Relaxed structures: NiSiP2

One point defect at a time was put into NiSiP2: Si-on-P antisite; Ni vacancy. The perfect cell has 32 atoms. Its lattice was held, and the atoms relaxed.

NiSiP2 (P-4m2), relaxed in r2SCAN+rVV10:
{"group": "P-4m2", "cell": {"a": 3.469, "c": 5.509}, "sites": [["Ni", "1a", 0, 0, 0], ["P", "2g", 0, 0.5, 0.2413], ["Si", "1c", 0.5, 0.5, 0.5]]}

A neutral Si-on-P antisite in NiSiP2 (P-4m2), 32-atom cell, relaxed in r2SCAN:
{"group": "Fmm2", "cell": {"a": 13.919, "b": 13.919, "c": 11.028}, "sites": [["Ni", "8d", 0.1289, 0, 0.6254], ["Ni", "8d", 0.1376, 0, 0.1185], ["Ni", "16e", 0.1278, 0.2477, 0.6262], ["P", "4a", 0, 0, 0.7429], ["P", "8b", 0.25, 0.25, 0.2499], ["P", "8c", 0, 0.2473, 0.7436], ["P", "8d", 0.2495, 0, 0.7537], ["P", "16e", 0.1223, 0.1241, 0.5036], ["P", "16e", 0.1232, 0.1273, 0.006], ["Si", "4a", 0, 0, 0.2272], ["Si", "8c", 0, 0.1239, 0.8739], ["Si", "8c", 0, 0.1254, 0.3686], ["Si", "16e", 0.25, 0.1257, 0.3799]]}

A neutral Si-on-P antisite in NiSiP2 (P-4m2), 32-atom cell, relaxed in PBEsol:
{"group": "Fmm2", "cell": {"a": 13.823, "b": 13.823, "c": 11.039}, "sites": [["Ni", "8d", 0.1282, 0, 0.6255], ["Ni", "8d", 0.1402, 0, 0.1181], ["Ni", "16e", 0.1277, 0.2456, 0.6264], ["P", "4a", 0, 0, 0.7433], ["P", "8b", 0.25, 0.25, 0.2493], ["P", "8c", 0, 0.2466, 0.7428], ["P", "8d", 0.2478, 0, 0.7539], ["P", "16e", 0.1214, 0.1231, 0.503], ["P", "16e", 0.1232, 0.1284, 0.0085], ["Si", "4a", 0, 0, 0.2213], ["Si", "8c", 0, 0.1241, 0.8755], ["Si", "8c", 0, 0.1242, 0.3659], ["Si", "16e", 0.2495, 0.126, 0.8806]]}

A neutral Si-on-P antisite in NiSiP2 (P-4m2), 32-atom cell, relaxed in r2SCAN+rVV10:
{"group": "Fmm2", "cell": {"a": 13.877, "b": 13.877, "c": 11.017}, "sites": [["Ni", "8d", 0.129, 0, 0.6254], ["Ni", "8d", 0.1382, 0, 0.1184], ["Ni", "16e", 0.1282, 0.2473, 0.6262], ["P", "4a", 0, 0, 0.7427], ["P", "8b", 0.25, 0.25, 0.2503], ["P", "8c", 0, 0.2471, 0.743], ["P", "8d", 0.2492, 0, 0.7539], ["P", "16e", 0.122, 0.124, 0.5035], ["P", "16e", 0.1231, 0.1275, 0.0064], ["Si", "4a", 0, 0, 0.226], ["Si", "8c", 0, 0.1239, 0.8739], ["Si", "8c", 0, 0.1253, 0.3679], ["Si", "16e", 0.25, 0.1257, 0.8803]]}

A neutral Ni vacancy in NiSiP2 (P-4m2), 32-atom cell, relaxed in r2SCAN:
{"group": "I-42m", "cell": {"a": 9.842, "c": 11.028}, "sites": [["Ni", "2b", 0, 0, 0.5], ["Ni", "4c", 0, 0.5, 0], ["Ni", "8i", 0.248, 0.248, 0.5004], ["P", "8i", 0.1243, 0.1243, 0.3779], ["P", "8i", 0.126, 0.126, 0.8813], ["P", "16j", 0.1247, 0.3752, 0.1213], ["Si", "16j", 0.0024, 0.2485, 0.7517]]}

A neutral Ni vacancy in NiSiP2 (P-4m2), 32-atom cell, relaxed in PBEsol:
{"group": "I-42m", "cell": {"a": 9.774, "c": 11.039}, "sites": [["Ni", "2b", 0, 0, 0.5], ["Ni", "4c", 0, 0.5, 0], ["Ni", "8i", 0.2429, 0.2429, 0.9995], ["P", "8i", 0.1149, 0.1149, 0.8805], ["P", "8i", 0.1285, 0.1285, 0.3843], ["P", "16j", 0.1243, 0.3734, 0.1208], ["Si", "16j", 0.0005, 0.2468, 0.7488]]}

A neutral Ni vacancy in NiSiP2 (P-4m2), 32-atom cell, relaxed in r2SCAN+rVV10:
{"group": "I-42m", "cell": {"a": 9.813, "c": 11.017}, "sites": [["Ni", "2b", 0, 0, 0.5], ["Ni", "4c", 0, 0.5, 0], ["Ni", "8i", 0.2498, 0.2498, 0.0002], ["P", "8i", 0.1232, 0.1232, 0.8812], ["P", "8i", 0.1252, 0.1252, 0.3793], ["P", "16j", 0.1247, 0.3749, 0.1213], ["Si", "16j", 0.0019, 0.248, 0.7511]]}
